Relaxed structures: Pb3Zr2Te7

In Pb3Zr2Te7, every Te atom was replaced by S or Se. Each began in the structure of Pb3Zr2Te7, and the atoms and the lattice relaxed within its symmetry.

Pb3Zr2Se7 (I4/mmm), held on the lattice of Pb3Zr2Te7, relaxed in PBEsol:
{"group": "I4/mmm", "cell": {"a": 5.539, "c": 25.619}, "sites": [["Pb", "2a", 0, 0, 0], ["Pb", "4e", 0, 0, 0.1688], ["Se", "2b", 0, 0, 0.5], ["Se", "4e", 0, 0, 0.2929], ["Se", "8g", 0, 0.5, 0.1003], ["Zr", "4e", 0, 0, 0.3914]]}
